Computed properties of Ta7NbC4 (Pm)

Ta7NbC4 was built from Nb2C (Pnma) by replacing 87.5% of the Nb by Ta in an ordered pattern.

r2SCAN: meta-GGA DFT (our DFT code), gave the structure
PBEsol: plane-wave DFT (our DFT code), relaxed for itself
PET-OMat-S: machine-learned potential, relaxed for itself

Computing times, on virtual CPUs of a shared AMD EPYC server
Method | k-points | One run
r2SCAN (our DFT code) | 3×11×7 | 2.4 min on 1 CPU
PBEsol (our DFT code) | 3×11×7 | 1.7 min on 1 CPU
LAK (VASP) | 3×11×7 | not given
PET-OMat-S | n/a | under 1 s on 1 CPU
One run is the wall time to compute the 12-atom cell from scratch, at fixed geometry with those k-points, plus any analysis of its bands, orbitals and charges, which differs between methods.

The formation energy's elemental references include diamond-cubic C. The density of states is a broadened average over interpolated bands, and can be 20% or more from the value at the Fermi level itself.

Formation energy (eV/atom): r2SCAN gives −0.708, PBEsol gives −0.649, PET-OMat-S gives −0.603
Volume per atom (Å³): r2SCAN gives 13.82, PBEsol gives 13.61, PET-OMat-S gives 13.98
Bulk modulus (GPa): r2SCAN gives 269, PBEsol gives 271, PET-OMat-S gives 243
Density of states within 0.4 eV of E_F (states/eV per atom): r2SCAN gives 0.23, PBEsol gives 0.28
Shear modulus (GPa): r2SCAN gives 156, PBEsol gives 153, PET-OMat-S gives 113

It has no band gap in r2SCAN, and the states at the Fermi level are mainly Ta d.

At 0 K, PBEsol finds no imaginary vibration at the zone centre.

The crystal is monoclinic (Pm). Its primitive cell in POSCAR format:
Ta7NbC4
1.0
10.921 0 0.0036
0 3.074 0
0.0016 0 4.9394
C Ta Nb
4 7 1
Direct
0.3762 0.25 0.4905
0.6238 0.75 0.5108
0.1228 0.75 0.991
0.877 0.25 0.0097
0.0456 0.25 0.2503
0.9544 0.75 0.7507
0.4543 0.75 0.7469
0.2039 0.25 0.7358
0.7961 0.75 0.2652
0.2954 0.75 0.235
0.7045 0.25 0.7642
0.5461 0.25 0.2498